Relaxed structures: Pd4Pt4Si3Ge

In Pd4Pt4Si3Ge, every Pt atom was replaced by Co, Ni or Ir. Each began in the structure of Pd4Pt4Si3Ge, and the atoms and the lattice relaxed within its symmetry.

Pd4Pt4Si3Ge (I4mm), relaxed in HISS:
{"group": "I4mm", "cell": {"a": 5.372, "c": 12.472}, "sites": [["Ge", "2a", 0, 0, 0.8793], ["Pd", "2a", 0, 0, 0.0669], ["Pd", "2a", 0, 0, 0.5571], ["Pd", "4b", 0, 0.5, 0.4418], ["Pt", "8c", 0.2492, 0.2492, 0.2475], ["Si", "2a", 0, 0, 0.373], ["Si", "4b", 0, 0.5, 0.125]]}

Pd4Co4Si3Ge (I4mm), relaxed in r2SCAN:
{"group": "I4mm", "cell": {"a": 5.034, "c": 12.079}, "sites": [["Co", "8c", 0.2479, 0.2479, 0.2478], ["Ge", "2a", 0, 0, 0.8678], ["Pd", "2a", 0, 0, 0.0706], ["Pd", "2a", 0, 0, 0.5648], ["Pd", "4b", 0, 0.5, 0.4363], ["Si", "2a", 0, 0, 0.365], ["Si", "4b", 0, 0.5, 0.134]]}

Pd4Co4Si3Ge (I4mm), relaxed in HISS (doubtful: a missing or small moment may come from starting with too little spin, or none):
{"group": "I4mm", "cell": {"a": 4.997, "c": 11.944}, "sites": [["Co", "8c", 0.2481, 0.2481, 0.2477], ["Ge", "2a", 0, 0, 0.8658], ["Pd", "2a", 0, 0, 0.0698], ["Pd", "2a", 0, 0, 0.5641], ["Pd", "4b", 0, 0.5, 0.4371], ["Si", "2a", 0, 0, 0.3616], ["Si", "4b", 0, 0.5, 0.1369]]}

Pd4Co4Si3Ge (I4mm), relaxed in HSE06 (doubtful: a missing or small moment may come from starting with too little spin, or none):
{"group": "I4mm", "cell": {"a": 5.014, "c": 12.03}, "sites": [["Co", "8c", 0.248, 0.248, 0.2477], ["Ge", "2a", 0, 0, 0.8666], ["Pd", "2a", 0, 0, 0.07], ["Pd", "2a", 0, 0, 0.5641], ["Pd", "4b", 0, 0.5, 0.4371], ["Si", "2a", 0, 0, 0.363], ["Si", "4b", 0, 0.5, 0.1358]]}

Pd4Ni4Si3Ge (I4mm), relaxed in r2SCAN:
{"group": "I4mm", "cell": {"a": 5.027, "c": 12.16}, "sites": [["Ge", "2a", 0, 0, 0.8719], ["Ni", "8c", 0.2478, 0.2478, 0.2479], ["Pd", "2a", 0, 0, 0.0724], ["Pd", "2a", 0, 0, 0.567], ["Pd", "4b", 0, 0.5, 0.4341], ["Si", "2a", 0, 0, 0.37], ["Si", "4b", 0, 0.5, 0.1295]]}

Pd4Ni4Si3Ge (I4mm), relaxed in HISS:
{"group": "I4mm", "cell": {"a": 4.99, "c": 12.07}, "sites": [["Ge", "2a", 0, 0, 0.8711], ["Ni", "8c", 0.248, 0.248, 0.248], ["Pd", "2a", 0, 0, 0.0716], ["Pd", "2a", 0, 0, 0.5665], ["Pd", "4b", 0, 0.5, 0.4345], ["Si", "2a", 0, 0, 0.3688], ["Si", "4b", 0, 0.5, 0.1306]]}

Pd4Ni4Si3Ge (I4mm), relaxed in HSE06:
{"group": "I4mm", "cell": {"a": 5.009, "c": 12.139}, "sites": [["Ge", "2a", 0, 0, 0.8717], ["Ni", "8c", 0.2479, 0.2479, 0.2479], ["Pd", "2a", 0, 0, 0.0718], ["Pd", "2a", 0, 0, 0.5665], ["Pd", "4b", 0, 0.5, 0.4346], ["Si", "2a", 0, 0, 0.3694], ["Si", "4b", 0, 0.5, 0.1299]]}

Pd4Ir4Si3Ge (I4mm), unstable to distortion according to a learned potential, relaxed in r2SCAN:
{"group": "I4mm", "cell": {"a": 5.511, "c": 12.045}, "sites": [["Ge", "2a", 0, 0, 0.8704], ["Ir", "8c", 0.2493, 0.2493, 0.2474], ["Pd", "2a", 0, 0, 0.0649], ["Pd", "2a", 0, 0, 0.5531], ["Pd", "4b", 0, 0.5, 0.4449], ["Si", "2a", 0, 0, 0.3619], ["Si", "4b", 0, 0.5, 0.1351]]}

Pd4Ir4Si3Ge (I4mm), unstable to distortion according to a learned potential, relaxed in HISS:
{"group": "I4mm", "cell": {"a": 5.496, "c": 11.912}, "sites": [["Ge", "2a", 0, 0, 0.8688], ["Ir", "8c", 0.2493, 0.2493, 0.2474], ["Pd", "2a", 0, 0, 0.0638], ["Pd", "2a", 0, 0, 0.5521], ["Pd", "4b", 0, 0.5, 0.4459], ["Si", "2a", 0, 0, 0.36], ["Si", "4b", 0, 0.5, 0.1369]]}

Pd4Ir4Si3Ge (I4mm), unstable to distortion according to a learned potential, relaxed in HSE06:
{"group": "I4mm", "cell": {"a": 5.506, "c": 11.974}, "sites": [["Ge", "2a", 0, 0, 0.8696], ["Ir", "8c", 0.2493, 0.2493, 0.2474], ["Pd", "2a", 0, 0, 0.0645], ["Pd", "2a", 0, 0, 0.5527], ["Pd", "4b", 0, 0.5, 0.4452], ["Si", "2a", 0, 0, 0.3609], ["Si", "4b", 0, 0.5, 0.1361]]}

Pd4Co4Si3Ge (I4mm), held on the lattice of Pd4Pt4Si3Ge, spin-polarized, relaxed in PBEsol:
{"group": "I4mm", "cell": {"a": 5.363, "c": 12.497}, "sites": [["Co", "8c", 0.247, 0.247, 0.2473], ["Ge", "2a", 0, 0, 0.8637], ["Pd", "2a", 0, 0, 0.071], ["Pd", "2a", 0, 0, 0.5623], ["Pd", "4b", 0, 0.5, 0.4389], ["Si", "2a", 0, 0, 0.3609], ["Si", "4b", 0, 0.5, 0.1376]]}

Pd4Co4Si3Ge (I4mm), held on the lattice of Pd4Pt4Si3Ge, spin-polarized, relaxed in r2SCAN (doubtful):
{"group": "I4mm", "cell": {"a": 5.411, "c": 12.52}, "sites": [["Co", "8c", 0.244, 0.244, 0.2471], ["Ge", "2a", 0, 0, 0.8661], ["Pd", "2a", 0, 0, 0.0718], ["Pd", "2a", 0, 0, 0.5638], ["Pd", "4b", 0, 0.5, 0.4379], ["Si", "2a", 0, 0, 0.3673], ["Si", "4b", 0, 0.5, 0.1334]]}

Pd4Co4Si3Ge (I4mm), held on the lattice of Pd4Pt4Si3Ge, spin-polarized, relaxed in HISS (doubtful):
{"group": "I4mm", "cell": {"a": 5.372, "c": 12.474}, "sites": [["Co", "8c", 0.2328, 0.2328, 0.2477], ["Ge", "2a", 0, 0, 0.869], ["Pd", "2a", 0, 0, 0.0643], ["Pd", "2a", 0, 0, 0.5724], ["Pd", "4b", 0, 0.5, 0.4341], ["Si", "2a", 0, 0, 0.3879], ["Si", "4b", 0, 0.5, 0.1237]]}

Pd4Co4Si3Ge (I4mm), held on the lattice of Pd4Pt4Si3Ge, spin-polarized, relaxed in HSE06 (doubtful):
{"group": "I4mm", "cell": {"a": 5.387, "c": 12.519}, "sites": [["Co", "8c", 0.2317, 0.2317, 0.2475], ["Ge", "2a", 0, 0, 0.8672], ["Pd", "2a", 0, 0, 0.0642], ["Pd", "2a", 0, 0, 0.5732], ["Pd", "4b", 0, 0.5, 0.434], ["Si", "2a", 0, 0, 0.3875], ["Si", "4b", 0, 0.5, 0.125]]}
